Triclinic Ag5In2Sn2 from first principles

The starting structure is a calculated one from the Alexandria database (agm005565846).

We optimised the atoms and lattice with plane-wave PBEsol in our DFT code, keeping the symmetry. For comparison we relaxed it with the machine-learned potential SevenNet-l3i5.

Computing times, on virtual CPUs of a shared AMD EPYC server
Method | k-points | One run
PBEsol (our DFT code) | 12×7×3 | 1.7 min on 1 CPU
r2SCAN (VASP) | 12×7×3 | not given
HSE06 (our DFT code) | 11×7×3 | 79 s on 8 CPUs
HISS (our DFT code) | 11×7×3 | 1.9 min on 8 CPUs
SevenNet-l3i5 | n/a | under 1 s on 1 CPU
One run is the wall time to compute the 9-atom cell from scratch, at fixed geometry with those k-points, plus any analysis of its bands, orbitals and charges, which differs between methods.

The relaxed crystal lies within 0.1 Å of the higher symmetry C2/m. In a test of crystals so near a higher symmetry, about one in twenty had stopped over 1 meV per atom short of its minimum. PBEsol: This metal's shear constants change too much with the k-mesh or smearing to give. The density of states is a broadened average over interpolated bands, and can be 20% or more from the value at the Fermi level itself.

The crystal is triclinic (P-1). Its primitive cell in JSON:
{"lattice_angstrom": [[3.0972, -0.0138, 0.0544], [-1.5059, 5.1922, 0.0096], [-0.3045, -2.4364, 11.2395]], "species": ["Ag", "Ag", "Ag", "Ag", "Ag", "In", "In", "Sn", "Sn"], "fractional": [[0.0, 0.0, 0.0], [0.1428, 0.2852, 0.4339], [0.8572, 0.7148, 0.5661], [0.3147, 0.6236, 0.0996], [0.6853, 0.3764, 0.9004], [0.38, 0.767, 0.7964], [0.62, 0.233, 0.2036], [0.3898, 0.7877, 0.3512], [0.6102, 0.2123, 0.6488]]}

At 0 K, PBEsol finds no imaginary vibration at the zone centre.

Property | PBEsol | SevenNet-l3i5
Formation energy (eV/atom) | 0.002 | 0.009
Volume per atom (Å³) | 20.10 | 21.65
Bulk modulus (GPa) | 79 | 57
Density of states at E_F (states/eV per atom) | 0.27 | n/a
Highest phonon at Γ (cm⁻¹) | 146 | 132

It has no band gap in PBEsol. It has none in HSE06 or HISS either.